Relaxed structures: In2TeSe

Sheets with different numbers of (0001) layers were taken from layered In2TeSe, stacked as in the bulk. Each sheet stands free in vacuum, and its atoms and in-plane lattice relaxed.

In2TeSe (P63mc), relaxed in PBEsol+D3 (SIESTA):
{"group": "P6_3mc", "cell": {"a": 4.161, "c": 16.925}, "sites": [["In", "2b", "1/3", "2/3", 0.1649], ["In", "2b", "1/3", "2/3", 0.3278], ["Se", "2b", "1/3", "2/3", 0.5931], ["Te", "2b", "1/3", "2/3", 0.9142]]}

A sheet of In2TeSe (P63mc), 1 layer, relaxed in PBEsol+D3 (SIESTA):
4
Lattice="4.1458 0 0 -2.0729 3.5903 0 0 0 18.4848" pbc="T T F"
Se 2.073 1.197 6.513
In 0 2.394 7.736
In 0 2.394 10.493
Te 2.073 1.197 11.972

A sheet of In2TeSe (P63mc), 2 layers, relaxed in PBEsol+D3 (SIESTA):
8
Lattice="4.1528 0 0 -2.0764 3.5965 0 0 0 27.1355" pbc="T T F"
Se 2.076 1.199 6.6
In 0 2.398 7.818
In 0 2.398 10.577
Te 2.076 1.199 12.047
Se 0 2.398 15.087
In 2.076 1.199 16.304
In 2.076 1.199 19.062
Te 0 2.398 20.536
